Relaxed structures: Cu2ZnSnS4

A uniaxial stress strained Cu2ZnSnS4 along [100]. Positive strain is tensile. The atoms and the rest of the lattice relaxed, so that the only stress is the imposed one.

Cu2ZnSnS4 (I-42m), relaxed in N12 (VASP):
{"group": "I-42m", "cell": {"a": 5.371, "c": 10.804}, "sites": [["Cu", "4d", 0, 0.5, 0.25], ["S", "8i", 0.2434, 0.2434, 0.8681], ["Sn", "2b", 0, 0, 0.5], ["Zn", "2a", 0, 0, 0]]}

Cu2ZnSnS4 (I-42m), +0.75% uniaxial strain along [100], relaxed in r2SCAN (our DFT code):
{"group": "I222", "cell": {"a": 5.387, "b": 5.445, "c": 10.824}, "sites": [["Cu", "4j", 0, 0.5, 0.2502], ["S", "8k", 0.2423, 0.2427, 0.1329], ["Sn", "2c", 0, 0, 0.5], ["Zn", "2a", 0, 0, 0]]}

Cu2ZnSnS4 (I-42m), +0.75% uniaxial strain along [100], relaxed in PBEsol (our DFT code):
{"group": "I222", "cell": {"a": 5.355, "b": 5.413, "c": 10.728}, "sites": [["Cu", "4j", 0, 0.5, 0.2501], ["S", "8k", 0.2406, 0.2409, 0.1349], ["Sn", "2c", 0, 0, 0.5], ["Zn", "2a", 0, 0, 0]]}

Cu2ZnSnS4 (I-42m), +0.75% uniaxial strain along [100], relaxed in N12 (VASP):
{"group": "I222", "cell": {"a": 5.355, "b": 5.412, "c": 10.775}, "sites": [["Cu", "4j", 0, 0.5, 0.2502], ["S", "8k", 0.2433, 0.2436, 0.132], ["Sn", "2c", 0, 0, 0.5], ["Zn", "2a", 0, 0, 0]]}

Cu2ZnSnS4 (I-42m), +0.75% uniaxial strain along [100], relaxed in r2SCAN+D3(BJ)-ATM (our DFT code):
{"group": "I222", "cell": {"a": 5.366, "b": 5.423, "c": 10.777}, "sites": [["Cu", "4j", 0, 0.5, 0.2502], ["S", "8k", 0.2421, 0.2424, 0.1331], ["Sn", "2c", 0, 0, 0.5], ["Zn", "2a", 0, 0, 0]]}

Cu2ZnSnS4 (I-42m), +0.75% uniaxial strain along [100], relaxed in HSE06 (our DFT code):
{"group": "I222", "cell": {"a": 5.415, "b": 5.473, "c": 10.918}, "sites": [["Cu", "4j", 0, 0.5, 0.2503], ["S", "8k", 0.2451, 0.2456, 0.1303], ["Sn", "2c", 0, 0, 0.5], ["Zn", "2a", 0, 0, 0]]}

Cu2ZnSnS4 (I-42m), +0.75% uniaxial strain along [100], relaxed in r2SCANh (our DFT code):
{"group": "I222", "cell": {"a": 5.385, "b": 5.442, "c": 10.837}, "sites": [["Cu", "4j", 0, 0.5, 0.2502], ["S", "8k", 0.2436, 0.244, 0.1316], ["Sn", "2c", 0, 0, 0.5], ["Zn", "2a", 0, 0, 0]]}

Cu2ZnSnS4 (I-42m), +1.5% uniaxial strain along [100], relaxed in N12 (VASP):
{"group": "I222", "cell": {"a": 5.338, "b": 5.452, "c": 10.747}, "sites": [["Cu", "4j", 0, 0.5, 0.2504], ["S", "8k", 0.2432, 0.2439, 0.132], ["Sn", "2c", 0, 0, 0.5], ["Zn", "2a", 0, 0, 0]]}

Cu2ZnSnS4 (I-42m), +1.5% uniaxial strain along [100], relaxed in r2SCAN+D3(BJ)-ATM (our DFT code):
{"group": "I222", "cell": {"a": 5.348, "b": 5.464, "c": 10.749}, "sites": [["Cu", "4j", 0, 0.5, 0.2504], ["S", "8k", 0.242, 0.2427, 0.1332], ["Sn", "2c", 0, 0, 0.5], ["Zn", "2a", 0, 0, 0]]}

Cu2ZnSnS4 (I-42m), +1.5% uniaxial strain along [100], relaxed in HSE06 (our DFT code):
{"group": "I222", "cell": {"a": 5.398, "b": 5.514, "c": 10.891}, "sites": [["Cu", "4j", 0, 0.5, 0.2505], ["S", "8k", 0.245, 0.2459, 0.1303], ["Sn", "2c", 0, 0, 0.5], ["Zn", "2a", 0, 0, 0]]}

Cu2ZnSnS4 (I-42m), +1.5% uniaxial strain along [100], relaxed in r2SCANh (our DFT code):
{"group": "I222", "cell": {"a": 5.367, "b": 5.483, "c": 10.809}, "sites": [["Cu", "4j", 0, 0.5, 0.2504], ["S", "8k", 0.2435, 0.2443, 0.1317], ["Sn", "2c", 0, 0, 0.5], ["Zn", "2a", 0, 0, 0]]}

Cu2ZnSnS4 (I-42m), +2.25% uniaxial strain along [100], relaxed in r2SCAN (our DFT code):
{"group": "I222", "cell": {"a": 5.353, "b": 5.526, "c": 10.768}, "sites": [["Cu", "4j", 0, 0.5, 0.2505], ["S", "8k", 0.2421, 0.2432, 0.133], ["Sn", "2c", 0, 0, 0.5], ["Zn", "2a", 0, 0, 0]]}

Cu2ZnSnS4 (I-42m), +2.25% uniaxial strain along [100], relaxed in PBEsol (our DFT code):
{"group": "I222", "cell": {"a": 5.322, "b": 5.493, "c": 10.67}, "sites": [["Cu", "4j", 0, 0.5, 0.2504], ["S", "8k", 0.2404, 0.2414, 0.135], ["Sn", "2c", 0, 0, 0.5], ["Zn", "2a", 0, 0, 0]]}

Cu2ZnSnS4 (I-42m), +2.25% uniaxial strain along [100], relaxed in N12 (VASP):
{"group": "I222", "cell": {"a": 5.322, "b": 5.492, "c": 10.719}, "sites": [["Cu", "4j", 0, 0.5, 0.2506], ["S", "8k", 0.243, 0.2442, 0.1321], ["Sn", "2c", 0, 0, 0.5], ["Zn", "2a", 0, 0, 0]]}

Cu2ZnSnS4 (I-42m), +2.25% uniaxial strain along [100], relaxed in r2SCAN+D3(BJ)-ATM (our DFT code):
{"group": "I222", "cell": {"a": 5.331, "b": 5.504, "c": 10.721}, "sites": [["Cu", "4j", 0, 0.5, 0.2506], ["S", "8k", 0.2418, 0.243, 0.1333], ["Sn", "2c", 0, 0, 0.5], ["Zn", "2a", 0, 0, 0]]}

Cu2ZnSnS4 (I-42m), +2.25% uniaxial strain along [100], relaxed in HSE06 (our DFT code):
{"group": "I222", "cell": {"a": 5.381, "b": 5.555, "c": 10.864}, "sites": [["Cu", "4j", 0, 0.5, 0.2507], ["S", "8k", 0.2449, 0.2463, 0.1304], ["Sn", "2c", 0, 0, 0.5], ["Zn", "2a", 0, 0, 0]]}

Cu2ZnSnS4 (I-42m), +2.25% uniaxial strain along [100], relaxed in r2SCANh (our DFT code):
{"group": "I222", "cell": {"a": 5.35, "b": 5.523, "c": 10.782}, "sites": [["Cu", "4j", 0, 0.5, 0.2507], ["S", "8k", 0.2434, 0.2446, 0.1317], ["Sn", "2c", 0, 0, 0.5], ["Zn", "2a", 0, 0, 0]]}

Cu2ZnSnS4 (I-42m), +2.25% uniaxial strain along [100], relaxed in LDA (CP2K):
{"group": "I222", "cell": {"a": 5.268, "b": 5.437, "c": 10.597}, "sites": [["Cu", "4j", 0, 0.5, 0.2505], ["S", "8k", 0.241, 0.2421, 0.1347], ["Sn", "2c", 0, 0, 0.5], ["Zn", "2a", 0, 0, 0]]}

Cu2ZnSnS4 (I-42m), +2.25% uniaxial strain along [100], other dimensions held, relaxed in r2SCAN (our DFT code):
{"group": "I222", "cell": {"a": 5.405, "b": 5.526, "c": 10.854}, "sites": [["Cu", "4j", 0, 0.5, 0.2505], ["S", "8k", 0.2426, 0.2435, 0.1327], ["Sn", "2c", 0, 0, 0.5], ["Zn", "2a", 0, 0, 0]]}

Cu2ZnSnS4 (I-42m), +2.25% uniaxial strain along [100], other dimensions held, relaxed in PBEsol (our DFT code):
{"group": "I222", "cell": {"a": 5.372, "b": 5.493, "c": 10.756}, "sites": [["Cu", "4j", 0, 0.5, 0.2503], ["S", "8k", 0.2409, 0.2416, 0.1348], ["Sn", "2c", 0, 0, 0.5], ["Zn", "2a", 0, 0, 0]]}

Cu2ZnSnS4 (I-42m), +2.25% uniaxial strain along [100], other dimensions held, relaxed in N12 (VASP):
{"group": "I222", "cell": {"a": 5.371, "b": 5.492, "c": 10.804}, "sites": [["Cu", "4j", 0, 0.5, 0.2504], ["S", "8k", 0.2436, 0.2444, 0.1317], ["Sn", "2c", 0, 0, 0.5], ["Zn", "2a", 0, 0, 0]]}

Cu2ZnSnS4 (I-42m), +2.25% uniaxial strain along [100], other dimensions held, relaxed in r2SCAN+D3(BJ)-ATM (our DFT code):
{"group": "I222", "cell": {"a": 5.383, "b": 5.504, "c": 10.806}, "sites": [["Cu", "4j", 0, 0.5, 0.2504], ["S", "8k", 0.2424, 0.2432, 0.133], ["Sn", "2c", 0, 0, 0.5], ["Zn", "2a", 0, 0, 0]]}

Cu2ZnSnS4 (I-42m), +2.25% uniaxial strain along [100], other dimensions held, relaxed in HSE06 (our DFT code):
{"group": "I222", "cell": {"a": 5.432, "b": 5.555, "c": 10.948}, "sites": [["Cu", "4j", 0, 0.5, 0.2505], ["S", "8k", 0.2456, 0.2465, 0.1299], ["Sn", "2c", 0, 0, 0.5], ["Zn", "2a", 0, 0, 0]]}

Cu2ZnSnS4 (I-42m), +2.25% uniaxial strain along [100], other dimensions held, relaxed in r2SCANh (our DFT code):
{"group": "I222", "cell": {"a": 5.402, "b": 5.523, "c": 10.864}, "sites": [["Cu", "4j", 0, 0.5, 0.2504], ["S", "8k", 0.244, 0.2448, 0.1314], ["Sn", "2c", 0, 0, 0.5], ["Zn", "2a", 0, 0, 0]]}
